Relaxed structures: NiB

In NiB, every Ni atom was replaced by Co, Pd or Ir. Each began in the structure of NiB, and the atoms and the lattice relaxed within its symmetry.

NiB (Cmcm), relaxed in r2SCAN+rVV10+SOC (our DFT code):
{"group": "Cmcm", "cell": {"a": 2.909, "b": 7.297, "c": 2.959}, "sites": [["B", "4c", 0, 0.4317, 0.75], ["Ni", "4c", 0, 0.1469, 0.75]]}

CoB (Cmcm), relaxed in r2SCAN+rVV10+SOC (our DFT code):
{"group": "Cmcm", "cell": {"a": 2.833, "b": 7.114, "c": 3.011}, "sites": [["B", "4c", 0, 0.4265, 0.75], ["Co", "4c", 0, 0.1388, 0.75]]}

CoB (Cmcm), relaxed in TM (VASP):
{"group": "Cmcm", "cell": {"a": 2.833, "b": 7.155, "c": 3.0}, "sites": [["B", "4c", 0, 0.4268, 0.75], ["Co", "4c", 0, 0.1395, 0.75]]}

PdB (Cmcm), unstable to distortion according to a learned potential, relaxed in r2SCAN+rVV10+SOC (our DFT code):
{"group": "Cmcm", "cell": {"a": 3.437, "b": 7.694, "c": 3.117}, "sites": [["B", "4c", 0, 0.4491, 0.25], ["Pd", "4c", 0, 0.1526, 0.25]]}

PdB (Cmcm), unstable to distortion according to a learned potential, relaxed in HSE06 (our DFT code):
{"group": "Cmcm", "cell": {"a": 3.417, "b": 7.697, "c": 3.129}, "sites": [["B", "4c", 0, 0.4503, 0.25], ["Pd", "4c", 0, 0.1522, 0.25]]}

IrB (Cmcm), unstable to distortion according to a learned potential, relaxed in LDA (VASP):
{"group": "Cmcm", "cell": {"a": 3.207, "b": 7.205, "c": 3.517}, "sites": [["B", "4c", 0, 0.4339, 0.75], ["Ir", "4c", 0, 0.1416, 0.75]]}

IrB (Cmcm), unstable to distortion according to a learned potential, relaxed in r2SCAN+rVV10+SOC (our DFT code):
{"group": "Cmcm", "cell": {"a": 3.22, "b": 7.21, "c": 3.534}, "sites": [["B", "4c", 0, 0.4335, 0.75], ["Ir", "4c", 0, 0.1416, 0.75]]}

IrB (Cmcm), unstable to distortion according to a learned potential, relaxed in HSE06 (our DFT code):
{"group": "Cmcm", "cell": {"a": 3.199, "b": 7.207, "c": 3.534}, "sites": [["B", "4c", 0, 0.4331, 0.75], ["Ir", "4c", 0, 0.1412, 0.75]]}

IrB (Cmcm), held on the lattice of NiB, relaxed in r2SCAN (our DFT code):
{"group": "Cmcm", "cell": {"a": 2.918, "b": 7.306, "c": 2.963}, "sites": [["B", "4c", 0, 0.4289, 0.75], ["Ir", "4c", 0, 0.1424, 0.75]]}

IrB (Cmcm), held on the lattice of NiB, relaxed in PBEsol (our DFT code):
{"group": "Cmcm", "cell": {"a": 2.892, "b": 7.305, "c": 2.969}, "sites": [["B", "4c", 0, 0.4286, 0.75], ["Ir", "4c", 0, 0.1424, 0.75]]}

IrB (Cmcm), held on the lattice of NiB, relaxed in LDA (VASP):
{"group": "Cmcm", "cell": {"a": 2.866, "b": 7.25, "c": 2.95}, "sites": [["B", "4c", 0, 0.4293, 0.75], ["Ir", "4c", 0, 0.1428, 0.75]]}

IrB (Cmcm), held on the lattice of NiB, relaxed in r2SCAN+rVV10+SOC (our DFT code):
{"group": "Cmcm", "cell": {"a": 2.91, "b": 7.296, "c": 2.959}, "sites": [["B", "4c", 0, 0.4289, 0.75], ["Ir", "4c", 0, 0.1426, 0.75]]}

IrB (Cmcm), held on the lattice of NiB, relaxed in HSE06 (our DFT code):
{"group": "Cmcm", "cell": {"a": 2.879, "b": 7.34, "c": 2.966}, "sites": [["B", "4c", 0, 0.4278, 0.75], ["Ir", "4c", 0, 0.1415, 0.75]]}
